Relaxed structures: HfNbSeTe3

One point defect at a time was put into HfNbSeTe3: Nb vacancy; Nb-on-Te antisite (site 2 of 3). The perfect cell has 24 atoms. Its lattice was held, and the atoms relaxed.

HfNbSeTe3 (Pm), relaxed in r2SCAN+D3(BJ):
{"group": "Pm", "cell": {"a": 6.516, "b": 3.751, "c": 6.694, "beta": 90.41}, "sites": [["Hf", "1b", 0.4918, 0.5, 0.9853], ["Nb", "1a", 0.0045, 0, 0.997], ["Se", "1a", 0.3275, 0, 0.7595], ["Te", "1a", 0.6716, 0, 0.2618], ["Te", "1b", 0.1668, 0.5, 0.2684], ["Te", "1b", 0.8379, 0.5, 0.7279]]}

A neutral Nb vacancy in HfNbSeTe3 (Pm), 24-atom cell, relaxed in r2SCAN+D3(BJ):
23
Lattice="-6.4923 0 -6.671 6.5389 0 -6.7178 6.5156 -7.5025 -0.0234" pbc="T T T"
Te 4.419 -3.731 -11.643
Te 1.124 -1.948 -11.639
Te 5.485 -5.655 -8.556
Te -1.031 -1.848 -8.533
Te 5.518 -1.893 -8.433
Se 2.155 -3.736 -8.294
Se -4.321 0 -8.299
Se 2.159 0 -8.282
Hf 3.148 -5.666 -6.839
Hf 9.795 -5.646 -6.814
Nb 6.544 -3.805 -6.766
Hf 3.28 -1.856 -6.79
Hf -3.367 -1.837 -6.816
Nb 0.028 -3.698 -6.742
Nb 0.018 0 -6.725
Te 4.478 0 -5.021
Te 7.617 -5.654 -4.914
Te 1.101 -5.554 -4.945
Te 4.396 -3.772 -4.949
Te 1.102 -1.848 -4.89
Te -2.128 0 -4.937
Te 5.495 -5.61 -1.738
Se 2.132 -3.766 -1.6

A neutral Nb vacancy in HfNbSeTe3 (Pm), 24-atom cell, relaxed in rVV10:
23
Lattice="-6.5724 0 -6.7034 6.629 0 -6.7596 6.6007 -7.6019 -0.0281" pbc="T T T"
Te 4.485 -3.774 -11.69
Te 1.141 -1.962 -11.69
Te 5.562 -5.73 -8.628
Te -1.039 -1.872 -8.6
Te 5.602 -1.907 -8.491
Se 2.187 -3.785 -8.369
Se -4.386 0 -8.361
Se 2.19 0 -8.355
Hf 3.194 -5.74 -6.884
Hf 9.917 -5.717 -6.865
Hf -3.406 -1.862 -6.856
Nb 6.635 -3.871 -6.799
Nb 0.034 -3.731 -6.771
Hf 3.316 -1.884 -6.837
Nb 0.022 0 -6.753
Te 4.566 0 -5.054
Te 1.113 -5.64 -4.959
Te 4.456 -3.827 -4.958
Te 7.729 -5.731 -4.915
Te 1.129 -1.871 -4.887
Te -2.154 0 -4.942
Te 5.574 -5.695 -1.76
Se 2.159 -3.817 -1.637

A neutral Nb-on-Te antisite (site 2 of 3) in HfNbSeTe3 (Pm), 24-atom cell, relaxed in r2SCAN+D3(BJ):
24
Lattice="-6.4923 0 -6.671 6.5389 0 -6.7178 6.5156 -7.5025 -0.0234" pbc="T T T"
Te 4.409 -3.739 -11.674
Te 1.231 -1.784 -11.537
Te 5.518 -5.459 -8.597
Te -0.997 -2.044 -8.573
Te 5.333 -1.739 -8.58
Se -4.377 0 -8.287
Se 2.168 0 -8.34
Se 2.173 -3.864 -8.225
Nb -0.123 0 -6.92
Hf 3.401 -5.777 -6.776
Hf 9.574 -5.641 -6.771
Nb 0.053 -4.156 -6.758
Nb 6.569 -3.347 -6.781
Hf -3.115 -1.726 -6.753
Hf 3.059 -1.862 -6.748
Nb -6.444 0 -6.669
Te 7.365 -5.601 -4.99
Te 4.385 -3.763 -4.979
Te 0.85 -1.902 -4.967
Te 4.314 0 -4.954
Te 1.208 -5.718 -4.843
Nb -1.331 0 -4.715
Te 5.31 -5.764 -1.886
Se 2.15 -3.639 -1.53

A neutral Nb-on-Te antisite (site 2 of 3) in HfNbSeTe3 (Pm), 24-atom cell, relaxed in rVV10:
24
Lattice="-6.5724 0 -6.7034 6.629 0 -6.7596 6.6007 -7.6019 -0.0281" pbc="T T T"
Te 4.475 -3.791 -11.725
Te 1.268 -1.809 -11.569
Te 5.598 -5.525 -8.667
Te -1.003 -2.077 -8.639
Te 5.403 -1.761 -8.638
Se -4.433 0 -8.362
Se 2.193 0 -8.412
Se 2.207 -3.924 -8.29
Nb -0.133 0 -6.97
Hf 3.469 -5.881 -6.806
Hf 9.69 -5.713 -6.818
Nb 0.072 -4.22 -6.789
Nb 6.672 -3.382 -6.818
Hf 3.09 -1.889 -6.79
Hf -3.132 -1.721 -6.778
Nb -6.489 0 -6.703
Te 7.463 -5.68 -5.004
Te 4.446 -3.811 -4.994
Te 0.863 -1.922 -4.976
Te 4.38 0 -4.974
Te 1.24 -5.793 -4.838
Nb -1.408 0 -4.754
Te 5.374 -5.841 -1.907
Se 2.179 -3.678 -1.558
